Relaxed structures: NbMoSe2S2

The amount of Bi in NbMoSe2S2 was varied, by putting it in place of one S atom in cells of 54, 24 and 12 atoms. In each cell the atoms and the lattice relaxed.

Bi substituting for S in NbMoSe2S2 (P-6m2), 5.56% Bi, relaxed in PBE+D3(BJ):
{"group": "P3m1", "cell": {"a": 9.874, "c": 12.378}, "sites": [["Bi", "1a", 0, 0, 0.8385], ["Mo", "3d", 0.2226, 0.4453, 0.0026], ["Mo", "3d", 0.2317, 0.1158, 0.0044], ["Mo", "3d", 0.5551, 0.1103, 0.0038], ["Nb", "1a", 0, 0, 0.4948], ["Nb", "1b", "1/3", "2/3", 0.4998], ["Nb", "1c", "2/3", "1/3", 0.5002], ["Nb", "6e", 0.0055, 0.3414, 0.4989], ["S", "1a", 0, 0, 0.1162], ["S", "1b", "1/3", "2/3", 0.1248], ["S", "1b", "1/3", "2/3", 0.8803], ["S", "1c", "2/3", "1/3", 0.1256], ["S", "1c", "2/3", "1/3", 0.8818], ["S", "6e", 0.0017, 0.3359, 0.1262], ["S", "6e", 0.3351, 0.0006, 0.8802], ["Se", "3d", 0.2226, 0.4451, 0.6414], ["Se", "3d", 0.2229, 0.4459, 0.3571], ["Se", "3d", 0.2234, 0.1117, 0.6331], ["Se", "3d", 0.2257, 0.1128, 0.3605], ["Se", "3d", 0.5557, 0.1114, 0.6409], ["Se", "3d", 0.5562, 0.1125, 0.3584]]}

Bi substituting for S in NbMoSe2S2 (P-6m2), 12.5% Bi, relaxed in PBE+D3(BJ):
{"group": "P3m1", "cell": {"a": 6.605, "c": 12.455}, "sites": [["Bi", "1a", 0, 0, 0.8396], ["Mo", "1b", "1/3", "2/3", 0.0066], ["Mo", "3d", 0.3413, 0.1707, 0.0084], ["Nb", "1a", 0, 0, 0.4959], ["Nb", "3d", 0.0028, 0.5014, 0.4974], ["S", "1a", 0, 0, 0.1212], ["S", "3d", 0.0023, 0.5012, 0.129], ["S", "3d", 0.5004, 0.0008, 0.8858], ["Se", "1b", "1/3", "2/3", 0.3575], ["Se", "1b", "1/3", "2/3", 0.6378], ["Se", "3d", 0.3335, 0.1667, 0.6348], ["Se", "3d", 0.3339, 0.167, 0.3583]]}

Bi substituting for S in NbMoSe2S2 (P-6m2), 25% Bi, relaxed in PBE+D3(BJ):
12
Lattice="3.3022 0 0 -1.6511 2.8598 0 0 0 25.3394" pbc="T T T"
S 0 1.907 1.466
Se 0 0 4.383
Nb 0 1.907 6.106
Se 0 0 7.834
Bi 0 1.907 10.795
Mo 0 0 13.098
S 0 1.907 14.523
Se 0 0 17.419
Nb 0 1.907 19.149
Se 0 0 20.876
S 0 1.907 23.771
Mo 0 0 25.286
